Orthorhombic WTiIr2O8 from first principles

The starting structure is that of IrO2 (P4_2/mnm), with 1/4 of the Ir replaced by Ti and 1/4 of the Ir replaced by W in one ordered arrangement.

The geometry is from r2SCAN (VASP, 520 eV cutoff) under symmetry constraints. Single-point runs followed with WC (GPAW). Values from PBEsol (VASP) and the machine-learned potential PET-OMat-S follow a separate relaxation.

Computing times, on virtual CPUs of a shared Intel Xeon server
Method | k-points | One run
r2SCAN (VASP) | 7×7×6 | not given
r2SCAN (GPAW) | 7×7×6 | 7.6 min on 8 CPUs
PBEsol (VASP) | 7×7×6 | not given
WC (GPAW) | 7×7×6 | 4.4 min on 8 CPUs
SCAN (VASP) | 7×7×6 | not given
PET-OMat-S | n/a | under 1 s on 1 CPU
One run is the wall time to compute the 12-atom cell from scratch, at fixed geometry with those k-points, plus any analysis of its bands, orbitals and charges, which differs between methods.

Spin-orbit coupling is left out of the properties listed below, though the crystal holds Ir and W.

data_WTiIr2O8
_symmetry_space_group_name_H-M 'Cmm2'
_symmetry_Int_Tables_number 35
_cell_length_a 6.632
_cell_length_b 6.72
_cell_length_c 5.915
_cell_angle_alpha 90
_cell_angle_beta 90
_cell_angle_gamma 90
loop_
_atom_site_label
_atom_site_fract_x
_atom_site_fract_y
_atom_site_fract_z
O1 0.2961 0 0.007
O2 0 0.2075 0.7662
O3 0.3004 0 0.487
O4 0 0.1909 0.2373
Ti1 0 0.5 0.2646
W1 0 0 0.9858
Ir1 0 0.5 0.7473
Ir2 0 0 0.5072

Property | Method and value
Band gap (eV) | r2SCAN gives 0.79, PBEsol gives 0.46, WC gives 0.59
Formation energy (eV/atom) | r2SCAN gives −1.884, PBEsol gives −1.772
Volume per atom (Å³) | r2SCAN gives 10.98, PBEsol gives 10.84, PET-OMat-S gives 11.26
Bulk modulus (GPa) | PET-OMat-S gives 232

In r2SCAN the gap is indirect; the valence edge is mainly Ir d and O p; the conduction edge is mainly W d.

At 0 K, PET-OMat-S finds no imaginary vibration in a supercell of 48 atoms.